Relaxed structures: TiRh4Zn2Ge

The Zn and Ge atoms of TiRh4Zn2Ge were arranged in different patterns on the sites that they share. All patterns used one cell of 16 atoms with 6 of these sites, and the atoms and the lattice relaxed.

TiRh4Zn2Ge (P4/mmm), P4/mmm order with 100% unlike pairs, relaxed in r2SCAN:
{"group": "P4/mmm", "cell": {"a": 4.214, "c": 6.124}, "sites": [["Ge", "1d", 0.5, 0.5, 0.5], ["Rh", "4i", 0, 0.5, 0.2572], ["Ti", "1a", 0, 0, 0], ["Zn", "1b", 0, 0, 0.5], ["Zn", "1c", 0.5, 0.5, 0]]}

TiRh4Zn2Ge (P4/mmm), P4/mmm order with 100% unlike pairs, relaxed in PBEsol:
{"group": "P4/mmm", "cell": {"a": 4.195, "c": 6.103}, "sites": [["Ge", "1d", 0.5, 0.5, 0.5], ["Rh", "4i", 0, 0.5, 0.2572], ["Ti", "1a", 0, 0, 0], ["Zn", "1b", 0, 0, 0.5], ["Zn", "1c", 0.5, 0.5, 0]]}

TiRh4Zn2Ge (P4/mmm), P4/mmm order with 67% unlike pairs, relaxed in r2SCAN:
{"group": "P4/mmm", "cell": {"a": 4.26, "c": 6.007}, "sites": [["Ge", "1b", 0, 0, 0.5], ["Rh", "4i", 0, 0.5, 0.2544], ["Ti", "1a", 0, 0, 0], ["Zn", "1c", 0.5, 0.5, 0], ["Zn", "1d", 0.5, 0.5, 0.5]]}

TiRh4Zn2Ge (P4/mmm), P4/mmm order with 67% unlike pairs, relaxed in PBEsol:
{"group": "P4/mmm", "cell": {"a": 4.235, "c": 5.999}, "sites": [["Ge", "1b", 0, 0, 0.5], ["Rh", "4i", 0, 0.5, 0.2547], ["Ti", "1a", 0, 0, 0], ["Zn", "1c", 0.5, 0.5, 0], ["Zn", "1d", 0.5, 0.5, 0.5]]}

TiRh4Zn2Ge (I4mm), relaxed in PBEsol:
{"group": "I4mm", "cell": {"a": 5.963, "c": 12.105}, "sites": [["Ge", "2a", 0, 0, 0.4932], ["Ge", "2a", 0, 0, 0.7545], ["Rh", "8c", 0.242, 0.242, 0.6258], ["Rh", "8c", 0.2475, 0.2475, 0.8742], ["Ti", "4b", 0, 0.5, 0.0007], ["Zn", "2a", 0, 0, 0.007], ["Zn", "2a", 0, 0, 0.2445], ["Zn", "4b", 0, 0.5, 0.2498]]}

TiRh4Zn2Ge (P4/mmm), P4/mmm order with 33% unlike pairs, relaxed in r2SCAN:
{"group": "P4/mmm", "cell": {"a": 4.237, "c": 6.066}, "sites": [["Ge", "1c", 0.5, 0.5, 0], ["Rh", "4i", 0, 0.5, 0.2463], ["Ti", "1a", 0, 0, 0], ["Zn", "1b", 0, 0, 0.5], ["Zn", "1d", 0.5, 0.5, 0.5]]}

TiRh4Zn2Ge (P4/mmm), P4/mmm order with 33% unlike pairs, relaxed in PBEsol:
{"group": "P4/mmm", "cell": {"a": 4.22, "c": 6.039}, "sites": [["Ge", "1c", 0.5, 0.5, 0], ["Rh", "4i", 0, 0.5, 0.2466], ["Ti", "1a", 0, 0, 0], ["Zn", "1b", 0, 0, 0.5], ["Zn", "1d", 0.5, 0.5, 0.5]]}
